Computed properties of Na3Ba3P2Sb (P-62m)

Na3Ba3P2Sb was derived from Na3Sr3P2Sb (P-62m) by replacing Sr by Ba.

The geometry is from r2SCAN (our DFT code, 500 eV cutoff) under symmetry constraints. Single-point runs followed with the hybrid HSE06 (VASP). Values from PBEsol (our DFT code) and the machine-learned potential PET-OMat-S follow a separate relaxation.

Computing times, on virtual CPUs of a shared AMD EPYC server
Method | k-points | One run
r2SCAN (our DFT code) | 4×4×6 | 45 s on 1 CPU
PBEsol (our DFT code) | 4×4×6 | 28 s on 1 CPU
r2SCAN+D3(BJ) (GPAW) | 4×4×6 | not given
mBEEF (VASP) | 4×4×6 | not given
DD-RSH-CAM (VASP) | 2×2×3 | not given
HSE06 (VASP) | 2×2×4 | not given
PET-OMat-S | n/a | under 1 s on 1 CPU
One run is the wall time to compute the 9-atom cell from scratch, at fixed geometry with those k-points, plus any analysis of its bands, orbitals and charges, which differs between methods. One run of DD-RSH-CAM (VASP) leaves out the run for its permittivity. Semilocal runs correct the energies, forces and stresses of HSE06 (VASP) for a coarse k-mesh, and a single run's time leaves them out.

Spin-orbit coupling is left out of the properties listed below, though the crystal holds Sb. The formation energy's elemental references include orthorhombic P. The HSE06 k-mesh is coarse, which can put its gap about 0.05 eV off.

data_Na3Ba3P2Sb
_symmetry_space_group_name_H-M 'P-62m'
_symmetry_Int_Tables_number 189
_cell_length_a 8.116
_cell_length_b 8.116
_cell_length_c 4.809
_cell_angle_alpha 90
_cell_angle_beta 90
_cell_angle_gamma 120
loop_
_atom_site_label
_atom_site_fract_x
_atom_site_fract_y
_atom_site_fract_z
Na1 0 0.7483 0
P1 0.3333 0.6667 0
Ba1 0 0.4321 0.5
Sb1 0 0 0.5

Band gap (eV): r2SCAN gives 1.28, HSE06 gives 1.59, PBEsol gives 0.85
Formation energy (eV/atom): r2SCAN gives −1.002, PBEsol gives −0.823, PET-OMat-S gives −0.794
Volume per atom (Å³): r2SCAN gives 30.48, PBEsol gives 29.40, PET-OMat-S gives 31.00
Bulk modulus (GPa): PBEsol gives 34, PET-OMat-S gives 30
Harmonic-mean electron mass (m_e): r2SCAN gives 0.372, HSE06 gives 0.346, PBEsol gives 0.305
Harmonic-mean hole mass (m_e): r2SCAN gives 0.36, HSE06 gives 0.37, PBEsol gives 0.29
Shear modulus (GPa): PBEsol gives 23, PET-OMat-S gives 21

In r2SCAN the gap is direct; the valence edge is mainly P p; the conduction edge is mainly Ba d.

At 0 K, r2SCAN finds no imaginary vibration at the zone centre.